Relaxed structures: NiMn

In NiMn, one Mn atom in 16 was replaced by Ag, Cd or Pb. All runs used one cell of 32 atoms, in which the atoms and the lattice relaxed.

Ag substituting for Mn in NiMn (Pm-3m), 1 in 16, spin-polarized, relaxed in r2SCAN:
{"group": "Fm-3m", "cell": {"a": 11.692}, "sites": [["Ag", "4a", 0, 0, 0], ["Mn", "4b", 0, 0, 0.5], ["Mn", "8c", 0.25, 0.25, 0.25], ["Mn", "24d", 0, 0.25, 0.25], ["Mn", "24e", 0, 0, 0.2479], ["Ni", "32f", 0.1247, 0.1247, 0.3753], ["Ni", "32f", 0.1286, 0.1286, 0.1286]]}

Ag substituting for Mn in NiMn (Pm-3m), 1 in 16, spin-polarized, relaxed in PBEsol:
{"group": "Fm-3m", "cell": {"a": 11.502}, "sites": [["Ag", "4a", 0, 0, 0], ["Mn", "4b", 0, 0, 0.5], ["Mn", "8c", 0.25, 0.25, 0.25], ["Mn", "24d", 0, 0.25, 0.25], ["Mn", "24e", 0, 0, 0.2474], ["Ni", "32f", 0.1243, 0.1243, 0.3757], ["Ni", "32f", 0.1297, 0.1297, 0.1297]]}

Ag substituting for Mn in NiMn (Pm-3m), 1 in 16, spin-polarized, relaxed in r2SCAN+rVV10:
{"group": "Fm-3m", "cell": {"a": 11.65}, "sites": [["Ag", "4a", 0, 0, 0], ["Mn", "4b", 0, 0, 0.5], ["Mn", "8c", 0.25, 0.25, 0.25], ["Mn", "24d", 0, 0.25, 0.25], ["Mn", "24e", 0, 0, 0.2478], ["Ni", "32f", 0.1246, 0.1246, 0.3754], ["Ni", "32f", 0.1286, 0.1286, 0.1286]]}

Cd substituting for Mn in NiMn (Pm-3m), 1 in 16, spin-polarized, relaxed in r2SCAN:
{"group": "Fm-3m", "cell": {"a": 11.72}, "sites": [["Cd", "4a", 0, 0, 0], ["Mn", "4b", 0, 0, 0.5], ["Mn", "8c", 0.25, 0.25, 0.25], ["Mn", "24d", 0, 0.25, 0.25], ["Mn", "24e", 0, 0, 0.2497], ["Ni", "32f", 0.1248, 0.1248, 0.3752], ["Ni", "32f", 0.1286, 0.1286, 0.1286]]}

Cd substituting for Mn in NiMn (Pm-3m), 1 in 16, spin-polarized, relaxed in PBEsol:
{"group": "Fm-3m", "cell": {"a": 11.519}, "sites": [["Cd", "4a", 0, 0, 0], ["Mn", "4b", 0, 0, 0.5], ["Mn", "8c", 0.25, 0.25, 0.25], ["Mn", "24d", 0, 0.25, 0.25], ["Mn", "24e", 0, 0, 0.2491], ["Ni", "32f", 0.1245, 0.1245, 0.3755], ["Ni", "32f", 0.1299, 0.1299, 0.1299]]}

Cd substituting for Mn in NiMn (Pm-3m), 1 in 16, spin-polarized, relaxed in r2SCAN+rVV10:
{"group": "Fm-3m", "cell": {"a": 11.677}, "sites": [["Cd", "4a", 0, 0, 0], ["Mn", "4b", 0, 0, 0.5], ["Mn", "8c", 0.25, 0.25, 0.25], ["Mn", "24d", 0, 0.25, 0.25], ["Mn", "24e", 0, 0, 0.2496], ["Ni", "32f", 0.1248, 0.1248, 0.3752], ["Ni", "32f", 0.1286, 0.1286, 0.1286]]}

Pb substituting for Mn in NiMn (Pm-3m), 1 in 16, spin-polarized, relaxed in r2SCAN:
{"group": "Fm-3m", "cell": {"a": 11.77}, "sites": [["Mn", "4b", 0, 0, 0.5], ["Mn", "8c", 0.25, 0.25, 0.25], ["Mn", "24d", 0, 0.25, 0.25], ["Mn", "24e", 0, 0, 0.2529], ["Ni", "32f", 0.1251, 0.1251, 0.3749], ["Ni", "32f", 0.1294, 0.1294, 0.1294], ["Pb", "4a", 0, 0, 0]]}

Pb substituting for Mn in NiMn (Pm-3m), 1 in 16, spin-polarized, relaxed in PBEsol:
{"group": "Fm-3m", "cell": {"a": 11.567}, "sites": [["Mn", "4b", 0, 0, 0.5], ["Mn", "8c", 0.25, 0.25, 0.25], ["Mn", "24d", 0, 0.25, 0.25], ["Mn", "24e", 0, 0, 0.2521], ["Ni", "32f", 0.1247, 0.1247, 0.3753], ["Ni", "32f", 0.131, 0.131, 0.131], ["Pb", "4a", 0, 0, 0]]}

Pb substituting for Mn in NiMn (Pm-3m), 1 in 16, spin-polarized, relaxed in r2SCAN+rVV10:
{"group": "Fm-3m", "cell": {"a": 11.727}, "sites": [["Mn", "4b", 0, 0, 0.5], ["Mn", "8c", 0.25, 0.25, 0.25], ["Mn", "24d", 0, 0.25, 0.25], ["Mn", "24e", 0, 0, 0.2527], ["Ni", "32f", 0.1251, 0.1251, 0.3749], ["Ni", "32f", 0.1294, 0.1294, 0.1294], ["Pb", "4a", 0, 0, 0]]}
